Relaxed structures: La2YNi

Films of La2YNi with (110) faces were cut to different thicknesses. Each has the bulk's composition, and bare surfaces. The in-plane lattice was held at the bulk's, and all atoms relaxed.

La2YNi (P4mm), relaxed in PBEsol:
{"group": "P4mm", "cell": {"a": 3.481, "c": 8.793}, "sites": [["La", "1a", 0, 0, 0.0066], ["La", "1b", 0.5, 0.5, 0.3263], ["Ni", "1b", 0.5, 0.5, 0.8093], ["Y", "1a", 0, 0, 0.6398]]}

La2YNi (P4mm), relaxed in r2SCAN+rVV10:
{"group": "P4mm", "cell": {"a": 3.497, "c": 9.182}, "sites": [["La", "1a", 0, 0, 0.9984], ["La", "1b", 0.5, 0.5, 0.3307], ["Ni", "1b", 0.5, 0.5, 0.8076], ["Y", "1a", 0, 0, 0.6453]]}

The (110) surface of La2YNi (P4mm), 4.9 Å film, relaxed in r2SCAN:
8
Lattice="9.3036 0 0 0 4.9711 0 0 0 15.4593" pbc="T T F"
La 9.293 2.486 6.337
Y 3.399 2.486 6.488
La 6.263 0 6.796
Ni 1.681 0 7.046
Ni 1.681 2.486 8.413
La 6.263 2.486 8.663
Y 3.399 0 8.972
La 9.293 0 9.123

The (110) surface of La2YNi (P4mm), 4.9 Å film, relaxed in PBEsol:
8
Lattice="8.7929 0 0 0 4.9235 0 0 0 15.4593" pbc="T T F"
La 8.725 2.462 6.323
Y 3.254 2.462 6.472
La 5.95 0 6.817
Ni 1.573 0 7.039
Ni 1.573 2.462 8.421
La 5.95 2.462 8.643
Y 3.254 0 8.987
La 8.725 0 9.137

The (110) surface of La2YNi (P4mm), 4.9 Å film, relaxed in r2SCAN+rVV10:
8
Lattice="9.1816 0 0 0 4.9457 0 0 0 15.4593" pbc="T T F"
La 9.157 2.473 6.327
Y 3.362 2.473 6.476
La 6.189 0 6.798
Ni 1.657 0 7.045
Ni 1.657 2.473 8.414
La 6.189 2.473 8.662
Y 3.362 0 8.983
La 9.157 0 9.133

The (110) surface of La2YNi (P4mm), 7.4 Å film, relaxed in r2SCAN:
12
Lattice="9.3036 0 0 0 4.9711 0 0 0 17.9186" pbc="T T F"
La 0.094 2.486 6.386
Y 3.364 2.486 6.66
Ni 1.806 0 6.765
La 6.131 0 6.824
Y 3.222 0 8.959
La 9.165 0 8.959
Ni 1.549 2.486 8.959
La 6.573 2.486 8.959
La 6.131 0 11.094
Ni 1.806 0 11.154
Y 3.364 2.486 11.258
La 0.094 2.486 11.533

The (110) surface of La2YNi (P4mm), 7.4 Å film, relaxed in PBEsol:
12
Lattice="8.7929 0 0 0 4.9235 0 0 0 17.9186" pbc="T T F"
La 8.769 2.462 6.44
La 5.886 0 6.72
Y 3.225 2.462 6.704
Ni 1.649 0 6.835
Y 3.186 0 8.959
La 8.547 0 8.959
Ni 1.478 2.462 8.959
La 6.24 2.462 8.959
Ni 1.649 0 11.084
La 5.886 0 11.199
Y 3.225 2.462 11.215
La 8.769 2.462 11.479

The (110) surface of La2YNi (P4mm), 7.4 Å film, relaxed in r2SCAN+rVV10:
12
Lattice="9.1816 0 0 0 4.9457 0 0 0 17.9186" pbc="T T F"
La 0.063 2.473 6.388
Y 3.332 2.473 6.658
Ni 1.771 0 6.783
La 6.075 0 6.797
Y 3.206 0 8.959
La 9.013 0 8.959
Ni 1.524 2.473 8.959
La 6.507 2.473 8.959
Ni 1.771 0 11.135
La 6.075 0 11.122
Y 3.332 2.473 11.261
La 0.063 2.473 11.531

The (110) surface of La2YNi (P4mm), 9.8 Å film, relaxed in r2SCAN:
16
Lattice="9.3036 0 0 0 4.9711 0 0 0 20.3779" pbc="T T F"
La 0.035 2.486 6.325
Y 3.373 2.486 6.521
La 6.293 0 6.777
Ni 1.684 0 6.884
Ni 1.741 2.486 8.584
La 6.214 2.486 8.725
La 0.015 0 9.049
Y 3.308 0 9.004
La 0.015 2.486 11.329
Y 3.308 2.486 11.373
La 6.214 0 11.653
Ni 1.741 0 11.793
Ni 1.684 2.486 13.494
La 6.293 2.486 13.601
Y 3.373 0 13.857
La 0.035 0 14.053

The (110) surface of La2YNi (P4mm), 9.8 Å film, relaxed in PBEsol:
16
Lattice="8.7929 0 0 0 4.9235 0 0 0 20.3779" pbc="T T F"
La 8.767 2.462 6.366
Y 3.249 2.462 6.56
La 5.961 0 6.785
Ni 1.582 0 6.938
Ni 1.621 2.462 8.61
La 5.937 2.462 8.774
Y 3.188 0 9.036
La 8.701 0 9.098
Y 3.188 2.462 11.341
La 8.701 2.462 11.28
La 5.937 0 11.603
Ni 1.621 0 11.768
Ni 1.582 2.462 13.44
La 5.961 2.462 13.593
Y 3.249 0 13.818
La 8.767 0 14.012

The (110) surface of La2YNi (P4mm), 9.8 Å film, relaxed in r2SCAN+rVV10:
16
Lattice="9.1816 0 0 0 4.9457 0 0 0 20.3779" pbc="T T F"
La 0.018 2.473 6.323
Y 3.342 2.473 6.518
La 6.217 0 6.783
Ni 1.659 0 6.898
Ni 1.712 2.473 8.585
La 6.149 2.473 8.738
Y 3.275 0 9.014
La 9.176 0 9.068
La 9.176 2.473 11.31
Y 3.275 2.473 11.364
La 6.149 0 11.64
Ni 1.712 0 11.793
Ni 1.659 2.473 13.48
La 6.217 2.473 13.595
Y 3.342 0 13.86
La 0.018 0 14.055
